Computed properties of Cd3Zn4O7 (Imm2)

The starting structure is that of ZnO (F-43m), with 3/7 of the Zn replaced by Cd in one ordered arrangement.

Method
VASP relaxed the cell in r2SCAN, with PBE PAW potentials (O, Zn, Cd), a 520 eV cutoff, Gaussian smearing of 0.1 eV. A copy was also relaxed with PBEsol (Quantum ESPRESSO) and the machine-learned potential SevenNet-0.

Computing times, on virtual CPUs of a shared Intel Xeon server
Method | k-points | One run
r2SCAN (VASP) | 10×10×10 | not given
PBEsol (Quantum ESPRESSO) | 10×10×10 | 6.8 min on 16 CPUs
SevenNet-0 | n/a | under 1 s on 1 CPU
One run is the wall time to compute the 14-atom cell from scratch, at fixed geometry with those k-points, plus any analysis of its bands, orbitals and charges, which differs between methods.

Structure
data_Cd3Zn4O7
_symmetry_space_group_name_H-M 'Imm2'
_symmetry_Int_Tables_number 44
_cell_length_a 3.344
_cell_length_b 23.556
_cell_length_c 4.85
_cell_angle_alpha 90
_cell_angle_beta 90
_cell_angle_gamma 90
loop_
_atom_site_label
_atom_site_fract_x
_atom_site_fract_y
_atom_site_fract_z
O1 0 0.3569 0.2107
O2 0 0.2225 0.2821
O3 0 0.0734 0.276
O4 0 0.5 0.2057
Zn1 0 0.4281 0.9964
Zn2 0 0.2849 0.0039
Cd1 0 0.1478 0.0038
Cd2 0 0 0.9984

Zn has 4 O at 1.97 to 2.00 Å; Cd has 4 O at 2.19 to 2.22 Å.

Properties
Property | r2SCAN | PBEsol | SevenNet-0
Band gap (eV) | 0.44 | 0.00 | n/a
Formation energy (eV/atom) | −1.429 | −1.248 | −1.264
Volume per atom (Å³) | 13.65 | 13.49 | 14.24
Bulk modulus (GPa) | n/a | n/a | 114
Harmonic-mean electron mass (m_e) | 0.095 | n/a | n/a
Harmonic-mean hole mass (m_e) | 0.29 | n/a | n/a

In r2SCAN the valence edge is mainly O p and Zn d; the conduction edge is mainly O s, Cd s and Zn s.

Stability
At 0 K, SevenNet-0 finds no imaginary vibration in a supercell of 56 atoms.